Relaxed structures: SnO2

A uniaxial stress strained SnO2 along [001]. Positive strain is tensile. The atoms and the rest of the lattice relaxed, so that the only stress is the imposed one.

SnO2 (P42/mnm), -1% uniaxial strain along [001], relaxed in r2SCAN (VASP):
{"group": "P4_2/mnm", "cell": {"a": 4.783, "c": 3.176}, "sites": [["O", "4f", 0.1945, 0.8055, 0.5], ["Sn", "2a", 0, 0, 0]]}

SnO2 (P42/mnm), -1% uniaxial strain along [001], relaxed in HSE06 (VASP):
{"group": "P4_2/mnm", "cell": {"a": 4.776, "c": 3.161}, "sites": [["O", "4f", 0.1942, 0.8058, 0.5], ["Sn", "2a", 0, 0, 0]]}

SnO2 (P42/mnm), -2% uniaxial strain along [001], relaxed in r2SCAN (VASP):
{"group": "P4_2/mnm", "cell": {"a": 4.8, "c": 3.144}, "sites": [["O", "4f", 0.1949, 0.8051, 0.5], ["Sn", "2a", 0, 0, 0]]}

SnO2 (P42/mnm), -2% uniaxial strain along [001], relaxed in HSE06 (VASP):
{"group": "P4_2/mnm", "cell": {"a": 4.794, "c": 3.129}, "sites": [["O", "4f", 0.1946, 0.8054, 0.5], ["Sn", "2a", 0, 0, 0]]}

SnO2 (P42/mnm), -3% uniaxial strain along [001], relaxed in r2SCAN (VASP):
{"group": "P4_2/mnm", "cell": {"a": 4.817, "c": 3.111}, "sites": [["O", "4f", 0.1953, 0.8047, 0.5], ["Sn", "2a", 0, 0, 0]]}

SnO2 (P42/mnm), -3% uniaxial strain along [001], relaxed in HSE06 (VASP):
{"group": "P4_2/mnm", "cell": {"a": 4.811, "c": 3.097}, "sites": [["O", "4f", 0.195, 0.805, 0.5], ["Sn", "2a", 0, 0, 0]]}

SnO2 (P42/mnm), -3% uniaxial strain along [001], other dimensions held, relaxed in r2SCAN (VASP):
{"group": "P4_2/mnm", "cell": {"a": 4.766, "c": 3.111}, "sites": [["O", "4f", 0.1957, 0.8043, 0.5], ["Sn", "2a", 0, 0, 0]]}

SnO2 (P42/mnm), -3% uniaxial strain along [001], other dimensions held, relaxed in HSE06 (VASP):
{"group": "P4_2/mnm", "cell": {"a": 4.76, "c": 3.097}, "sites": [["O", "4f", 0.1954, 0.8046, 0.5], ["Sn", "2a", 0, 0, 0]]}
